Relaxed structures: LaB6

In LaB6, every B atom was replaced by C, Al or Ga. Each began in the structure of LaB6, and the atoms and the lattice relaxed within its symmetry.

LaB6 (Pm-3m), relaxed in LDA (Quantum ESPRESSO):
{"group": "Pm-3m", "cell": {"a": 4.103}, "sites": [["B", "6f", 0.1998, 0.5, 0.5], ["La", "1a", 0, 0, 0]]}

LaB6 (Pm-3m), relaxed in r2SCAN+rVV10 (VASP):
{"group": "Pm-3m", "cell": {"a": 4.148}, "sites": [["B", "6f", 0.1998, 0.5, 0.5], ["La", "1a", 0, 0, 0]]}

LaC6 (Pm-3m), unstable to distortion according to a learned potential, relaxed in r2SCAN (our DFT code):
{"group": "Pm-3m", "cell": {"a": 4.209}, "sites": [["C", "6f", 0.1549, 0.5, 0.5], ["La", "1a", 0, 0, 0]]}

LaC6 (Pm-3m), unstable to distortion according to a learned potential, relaxed in PBEsol (our DFT code):
{"group": "Pm-3m", "cell": {"a": 4.058}, "sites": [["C", "6f", 0.1623, 0.5, 0.5], ["La", "1a", 0, 0, 0]]}

LaC6 (Pm-3m), unstable to distortion according to a learned potential, relaxed in r2SCAN+rVV10 (VASP):
{"group": "Pm-3m", "cell": {"a": 4.177}, "sites": [["C", "6f", 0.1567, 0.5, 0.5], ["La", "1a", 0, 0, 0]]}

LaAl6 (Pm-3m), unstable to distortion according to a learned potential, relaxed in PBEsol (our DFT code):
{"group": "Pm-3m", "cell": {"a": 6.024}, "sites": [["Al", "6f", 0.1975, 0.5, 0.5], ["La", "1a", 0, 0, 0]]}

LaAl6 (Pm-3m), unstable to distortion according to a learned potential, relaxed in LDA (Quantum ESPRESSO):
{"group": "Pm-3m", "cell": {"a": 5.96}, "sites": [["Al", "6f", 0.1973, 0.5, 0.5], ["La", "1a", 0, 0, 0]]}

LaGa6 (Pm-3m), unstable to distortion according to a learned potential, relaxed in r2SCAN (our DFT code):
{"group": "Pm-3m", "cell": {"a": 5.816}, "sites": [["Ga", "6f", 0.1945, 0.5, 0.5], ["La", "1a", 0, 0, 0]]}

LaGa6 (Pm-3m), unstable to distortion according to a learned potential, relaxed in PBEsol (our DFT code):
{"group": "Pm-3m", "cell": {"a": 5.813}, "sites": [["Ga", "6f", 0.1944, 0.5, 0.5], ["La", "1a", 0, 0, 0]]}

LaGa6 (Pm-3m), unstable to distortion according to a learned potential, relaxed in r2SCAN+rVV10 (VASP):
{"group": "Pm-3m", "cell": {"a": 5.793}, "sites": [["Ga", "6f", 0.1942, 0.5, 0.5], ["La", "1a", 0, 0, 0]]}

LaC6 (Pm-3m), held on the lattice of LaB6, relaxed in r2SCAN (our DFT code):
{"group": "Pm-3m", "cell": {"a": 4.153}, "sites": [["C", "6f", 0.1571, 0.5, 0.5], ["La", "1a", 0, 0, 0]]}

LaC6 (Pm-3m), held on the lattice of LaB6, relaxed in PBEsol (our DFT code):
{"group": "Pm-3m", "cell": {"a": 4.13}, "sites": [["C", "6f", 0.1598, 0.5, 0.5], ["La", "1a", 0, 0, 0]]}

LaC6 (Pm-3m), held on the lattice of LaB6, relaxed in r2SCAN+rVV10 (VASP):
{"group": "Pm-3m", "cell": {"a": 4.148}, "sites": [["C", "6f", 0.1577, 0.5, 0.5], ["La", "1a", 0, 0, 0]]}
